Relaxed structures: CaTiO3

In CaTiO3, a fraction x of the Ti atoms was replaced by Zr. Every composition used one cell of 10 atoms with 2 of these sites, and the atoms and the lattice relaxed.

CaTiO3 (Imma), relaxed in PBE (VASP):
{"group": "Imma", "cell": {"a": 5.474, "b": 7.671, "c": 5.472}, "sites": [["Ca", "4e", 0, 0.25, 0.9873], ["O", "4e", 0, 0.25, 0.4153], ["O", "8g", 0.25, 0.0459, 0.75], ["Ti", "4b", 0, 0, 0.5]]}

CaTiO3 (Imma), relaxed in PBE+U (SIESTA):
{"group": "Imma", "cell": {"a": 5.506, "b": 7.717, "c": 5.503}, "sites": [["Ca", "4e", 0, 0.25, 0.9862], ["O", "4e", 0, 0.25, 0.4115], ["O", "8g", 0.25, 0.0483, 0.75], ["Ti", "4b", 0, 0, 0.5]]}

Ca2ZrTiO6 (C2/m), unstable to distortion according to a learned potential, relaxed in PBE+U (SIESTA):
{"group": "C2/m", "cell": {"a": 9.649, "b": 5.65, "c": 5.612, "beta": 124.99}, "sites": [["Ca", "4i", 0.2489, 0.5, 0.7289], ["O", "4i", 0.2428, 0, 0.8455], ["O", "8j", 0.0569, 0.2447, 0.3144], ["Ti", "2c", 0, 0, 0.5], ["Zr", "2b", 0, 0.5, 0]]}

CaZrO3 (Imma), relaxed in r2SCAN (VASP):
{"group": "Imma", "cell": {"a": 5.759, "b": 8.033, "c": 5.683}, "sites": [["Ca", "4e", 0, 0.25, 0.025], ["O", "4e", 0, 0.25, 0.6154], ["O", "8g", 0.25, 0.0646, 0.25], ["Zr", "4b", 0, 0, 0.5]]}

CaZrO3 (Imma), relaxed in PBE+U (SIESTA):
{"group": "Imma", "cell": {"a": 5.797, "b": 8.086, "c": 5.712}, "sites": [["Ca", "4e", 0, 0.25, 0.0255], ["O", "4e", 0, 0.25, 0.6162], ["O", "8g", 0.25, 0.0649, 0.25], ["Zr", "4b", 0, 0, 0.5]]}
